Computed properties of CdZnSiTe4 (Ama2)

CdZnSiTe4 was derived from CdZnSiTe4 (I-4; itself made from CdAl2Te4 by substitution) by rearranging the Zn and Cd atoms into a pattern of space group Ama2.

Method
VASP relaxed the cell in PBEsol, with PBE PAW potentials (Si, Zn, Cd, Te), a 450 eV cutoff, Gaussian smearing of 0.02 eV. That geometry also served for the hybrid PBE0@PBE (GPAW). A copy was also relaxed with the machine-learned potential PET-OMat-S.

Computing times, on virtual CPUs of a shared server
Method | k-points | One run
PBEsol (VASP) | 4×4×3 | not given
GLLB-SC (GPAW) | 4×4×3 | 4.7 min on 2 CPUs
PBE0@PBE (GPAW) | 2×2×2 | 2.7 min on 4 CPUs
PET-OMat-S | n/a | under 1 s on 1 CPU
One run is the wall time to compute the 14-atom cell from scratch, at fixed geometry with those k-points, plus any analysis of its bands, orbitals and charges, which differs between methods.

Spin-orbit coupling is left out of the properties listed below, though the crystal holds Te.

Structure
Orthorhombic, Ama2 (No. 40), with a = 8.851 Å, b = 8.871 Å, c = 11.188 Å
Si 4b (1/4, 0.248, 0.7503)
Zn 4a (0, 0, 0.5026)
Cd 4a (0, 0, 0.9982)
Te 8c (0.001, 0.258, 0.1416), 4b (1/4, 0.492, 0.3474), 4b (3/4, 0.007, 0.3683)

Properties
Property | Method and value
Band gap (eV) | PBEsol gives 1.33, PBE0@PBE gives 2.68
Formation energy (eV/atom) | PBEsol gives −0.206, PET-OMat-S gives −0.276
Volume per atom (Å³) | PBEsol gives 31.37, PET-OMat-S gives 33.70
Bulk modulus (GPa) | PET-OMat-S gives 26
Harmonic-mean electron mass (m_e) | PBEsol gives 0.671
Harmonic-mean hole mass (m_e) | PBEsol gives 0.27

In PBEsol the gap is indirect; the valence edge is mainly Te p; the conduction edge is mainly Te p and Si s.

Stability
At 0 K, PET-OMat-S finds no imaginary vibration in a supercell of 56 atoms. In PBEsol another ordering, of space group C2, lies 8 meV/atom lower.